Relaxed structures: Li3Bi

One point defect at a time was put into Li3Bi: Li vacancy (11-fold site); Bi vacancy. The perfect cell has 24 atoms. Its lattice was held, and the atoms relaxed.

A neutral Li vacancy (11-fold site) in Li3Bi (P63/mmc), 24-atom cell, relaxed in PBEsol (VASP):
{"group": "P31m", "cell": {"a": 8.214, "c": 8.427}, "sites": [["Bi", "1a", 0, 0, 0.7522], ["Bi", "2b", "1/3", "2/3", 0.7623], ["Bi", "3c", 0, 0.6467, 0.2626], ["Li", "1a", 0, 0, 0.3974], ["Li", "2b", "1/3", "2/3", 0.0973], ["Li", "2b", "1/3", "2/3", 0.4221], ["Li", "3c", 0, 0.3103, 0.2098], ["Li", "3c", 0, 0.3338, 0.7387], ["Li", "3c", 0, 0.6695, 0.5945], ["Li", "3c", 0, 0.6794, 0.9276]]}

A neutral Bi vacancy in Li3Bi (P63/mmc), 24-atom cell, spin-polarized, relaxed in PBEsol (VASP):
{"group": "P-62m", "cell": {"a": 8.214, "c": 8.427}, "sites": [["Bi", "2c", "1/3", "2/3", 0], ["Bi", "3g", 0, 0.3321, 0.5], ["Li", "2e", 0, 0, 0.3267], ["Li", "3f", 0, 0.7231, 0], ["Li", "3g", 0, 0.6665, 0.5], ["Li", "4h", "1/3", "2/3", 0.3404], ["Li", "6i", 0, 0.378, 0.1708]]}
